Tetragonal ScTiAg from first principles

ScTiAg was modelled from ScTiCu (P4/nmm) by replacing Cu by Ag.

The geometry is from r2SCAN (our DFT code, 500 eV cutoff) under symmetry constraints. Values from the hybrid HSE06 (our DFT code) follow a separate relaxation.

Computing times, on virtual CPUs of a shared AMD EPYC server
Method | k-points | One run
r2SCAN (our DFT code) | 12×12×3 | 39 s on 1 CPU
r2SCAN+SOC (our DFT code) | 12×12×3 | 82 s on 1 CPU
HSE06 (our DFT code) | 10×10×3 | 83 s on 4 CPUs
HISS (our DFT code) | 10×10×3 | 42 s on 4 CPUs
PBEsol+DMFT (w2dynamics) | 14×14×4 | not given
One run is the wall time to compute the 6-atom cell from scratch, at fixed geometry with those k-points, plus any analysis of its bands, orbitals and charges, which differs between methods. DMFT's k-points and times are for primitive cells, which can have fewer atoms, and one run covers its bands and all the iterations of its loop.

The plasma energy is the unscreened one, from the bands' slopes on the Fermi surface, which was sampled on a fine grid of its own, and not on the k-mesh. It is not the plasmon's energy, which is shifted by transitions between bands. Among metals that have been measured, Drude fits to optical data mostly come within 10% of such values for simple and noble metals. They are up to about 40% lower for transition metals and their compounds, and lower still for strongly correlated ones. The mean over directions is a root mean square, and can be far from the value in any one direction: here the values in the basal plane and along c differ by a factor of up to 1.5. The resistivity is only the part that phonons cause in a perfect, ordered crystal, by the Boltzmann equation with harmonic phonons and no thermal expansion. In tests, half of 74 compounds measured 1.1 to 2 times r2SCAN's value, or 1.2 to 2.1 times PBEsol's, in part from their defects. A quarter measured more, carbides often several times as much, and a few about a third less than was computed. The mean over directions is the inverse of the mean conductivity, and is near a polycrystal's value. HSE06 tends to make a metal's bands too wide and its moments too large, so a GGA is often nearer to measurement.

Tetragonal, P4/nmm (No. 129, origin choice 1), with a = 3.073 Å, c = 12.178 Å
Sc 2c (1/2, 0, 0.1032)
Ti 2c (1/2, 0, 0.4284)
Ag 2c (0, 1/2, 0.2752)

At 0 K, r2SCAN finds no imaginary vibration in a supercell of 192 atoms.

Method | Formation energy (eV/atom) | Volume per atom (Å³) | Resistivity from phonons at 300 K (mean over directions), in μΩ cm | Drude plasma energy (mean over directions), in eV
r2SCAN | −0.075 | 19.17 | 47.7 | 3.84
HSE06 | −0.065 | 19.30 | n/a | n/a

It has no band gap in r2SCAN, and the states at the Fermi level are mainly Sc d and Ti d. It has none in HSE06 or HISS either. Local-orbital LDA in the program SIESTA disagrees on the volume per atom, giving 17.81 Å³. Dynamical mean-field theory (PBEsol+DMFT in w2dynamics; U = 3.7 eV and J = 0.57 eV on Ti d) describes the paramagnet at 600 K. Such results depend on U and J. The paramagnet is a Fermi liquid. It has a mass enhancement of 1.0 and no large unscreened d moment.